Relaxed structures: K2NaYCl6

Biaxial strain was applied to K2NaYCl6 in the (0001) plane. Positive strain is tensile. Indices refer to the conventional cell of the ordered crystal (R-3). The atoms and the rest of the lattice relaxed, so that the only stress is the imposed one.

K2NaYCl6 (R-3), relaxed in HSE06 (VASP):
{"group": "R-3", "cell": {"a": 7.517, "c": 18.199}, "sites": [["Cl", "18f", 0.0191, 0.5933, 0.2508], ["K", "6c", 0, 0, 0.2676], ["Na", "3a", 0, 0, 0], ["Y", "3b", 0, 0, 0.5]]}

K2NaYCl6 (R-3), relaxed in PBEsol (GPAW):
{"group": "R-3", "cell": {"a": 7.423, "c": 17.764}, "sites": [["Cl", "18f", 0.0181, 0.5948, 0.2518], ["K", "6c", 0, 0, 0.2671], ["Na", "3a", 0, 0, 0], ["Y", "3b", 0, 0, 0.5]]}

K2NaYCl6 (R-3), relaxed in r2SCAN (VASP):
{"group": "R-3", "cell": {"a": 7.472, "c": 17.841}, "sites": [["Cl", "18f", 0.0147, 0.5895, 0.2514], ["K", "6c", 0, 0, 0.2623], ["Na", "3a", 0, 0, 0], ["Y", "3b", 0, 0, 0.5]]}

K2NaYCl6 (R-3), -3% biaxial strain in the (0001) plane, relaxed in HSE06 (VASP):
{"group": "R-3", "cell": {"a": 7.291, "c": 18.848}, "sites": [["Cl", "18f", 0.0134, 0.4255, 0.2497], ["K", "6c", 0, 0, 0.2753], ["Na", "3a", 0, 0, 0], ["Y", "3b", 0, 0, 0.5]]}

K2NaYCl6 (R-3), -3% biaxial strain in the (0001) plane, relaxed in PBEsol (GPAW):
{"group": "R-3", "cell": {"a": 7.199, "c": 18.484}, "sites": [["Cl", "18f", 0.0122, 0.4234, 0.2504], ["K", "6c", 0, 0, 0.2758], ["Na", "3a", 0, 0, 0], ["Y", "3b", 0, 0, 0.5]]}

K2NaYCl6 (R-3), -3% biaxial strain in the (0001) plane, relaxed in r2SCAN (VASP):
{"group": "R-3", "cell": {"a": 7.247, "c": 18.558}, "sites": [["Cl", "18f", 0.0097, 0.4258, 0.2504], ["K", "6c", 0, 0, 0.2724], ["Na", "3a", 0, 0, 0], ["Y", "3b", 0, 0, 0.5]]}

K2NaYCl6 (R-3), -1.5% biaxial strain in the (0001) plane, relaxed in HSE06 (VASP):
{"group": "R-3", "cell": {"a": 7.404, "c": 18.504}, "sites": [["Cl", "18f", 0.0162, 0.5904, 0.2502], ["K", "6c", 0, 0, 0.271], ["Na", "3a", 0, 0, 0], ["Y", "3b", 0, 0, 0.5]]}

K2NaYCl6 (R-3), -1.5% biaxial strain in the (0001) plane, relaxed in PBEsol (GPAW):
{"group": "R-3", "cell": {"a": 7.31, "c": 18.108}, "sites": [["Cl", "18f", 0.0151, 0.4235, 0.2511], ["K", "6c", 0, 0, 0.271], ["Na", "3a", 0, 0, 0], ["Y", "3b", 0, 0, 0.5]]}

K2NaYCl6 (R-3), -1.5% biaxial strain in the (0001) plane, relaxed in r2SCAN (VASP):
{"group": "R-3", "cell": {"a": 7.359, "c": 18.196}, "sites": [["Cl", "18f", 0.0123, 0.5865, 0.2509], ["K", "6c", 0, 0, 0.2673], ["Na", "3a", 0, 0, 0], ["Y", "3b", 0, 0, 0.5]]}

K2NaYCl6 (R-3), +1.5% biaxial strain in the (0001) plane, relaxed in HSE06 (VASP):
{"group": "R-3", "cell": {"a": 7.629, "c": 17.94}, "sites": [["Cl", "18f", 0.0222, 0.5961, 0.2513], ["K", "6c", 0, 0, 0.2655], ["Na", "3a", 0, 0, 0], ["Y", "3b", 0, 0, 0.5]]}

K2NaYCl6 (R-3), +1.5% biaxial strain in the (0001) plane, relaxed in PBEsol (GPAW):
{"group": "R-3", "cell": {"a": 7.533, "c": 17.472}, "sites": [["Cl", "18f", 0.0212, 0.5978, 0.2525], ["K", "6c", 0, 0, 0.2643], ["Na", "3a", 0, 0, 0], ["Y", "3b", 0, 0, 0.5]]}

K2NaYCl6 (R-3), +1.5% biaxial strain in the (0001) plane, relaxed in r2SCAN (VASP):
{"group": "R-3", "cell": {"a": 7.584, "c": 17.562}, "sites": [["Cl", "18f", 0.0178, 0.5928, 0.252], ["K", "6c", 0, 0, 0.2598], ["Na", "3a", 0, 0, 0], ["Y", "3b", 0, 0, 0.5]]}

K2NaYCl6 (R-3), +3% biaxial strain in the (0001) plane, relaxed in HSE06 (VASP):
{"group": "R-3", "cell": {"a": 7.742, "c": 17.727}, "sites": [["Cl", "18f", 0.0256, 0.5988, 0.2519], ["K", "6c", 0, 0, 0.2646], ["Na", "3a", 0, 0, 0], ["Y", "3b", 0, 0, 0.5]]}

K2NaYCl6 (R-3), +3% biaxial strain in the (0001) plane, relaxed in PBEsol (GPAW):
{"group": "R-3", "cell": {"a": 7.644, "c": 17.234}, "sites": [["Cl", "18f", 0.0245, 0.6006, 0.2531], ["K", "6c", 0, 0, 0.263], ["Na", "3a", 0, 0, 0], ["Y", "3b", 0, 0, 0.5]]}

K2NaYCl6 (R-3), +3% biaxial strain in the (0001) plane, relaxed in r2SCAN (VASP):
{"group": "R-3", "cell": {"a": 7.696, "c": 17.349}, "sites": [["Cl", "18f", 0.0213, 0.5958, 0.2527], ["K", "6c", 0, 0, 0.2593], ["Na", "3a", 0, 0, 0], ["Y", "3b", 0, 0, 0.5]]}

K2NaYCl6 (R-3), +3% biaxial strain in the (0001) plane, other dimensions held, relaxed in HSE06 (VASP):
{"group": "R-3", "cell": {"a": 7.742, "c": 18.194}, "sites": [["Cl", "18f", 0.0274, 0.5994, 0.2513], ["K", "6c", 0, 0, 0.2703], ["Na", "3a", 0, 0, 0], ["Y", "3b", 0, 0, 0.5]]}

K2NaYCl6 (R-3), +3% biaxial strain in the (0001) plane, other dimensions held, relaxed in PBEsol (GPAW):
{"group": "R-3", "cell": {"a": 7.644, "c": 17.77}, "sites": [["Cl", "18f", 0.0265, 0.6006, 0.2525], ["K", "6c", 0, 0, 0.2698], ["Na", "3a", 0, 0, 0], ["Y", "3b", 0, 0, 0.5]]}

K2NaYCl6 (R-3), +3% biaxial strain in the (0001) plane, other dimensions held, relaxed in r2SCAN (VASP):
{"group": "R-3", "cell": {"a": 7.696, "c": 17.846}, "sites": [["Cl", "18f", 0.0231, 0.5956, 0.2521], ["K", "6c", 0, 0, 0.2657], ["Na", "3a", 0, 0, 0], ["Y", "3b", 0, 0, 0.5]]}
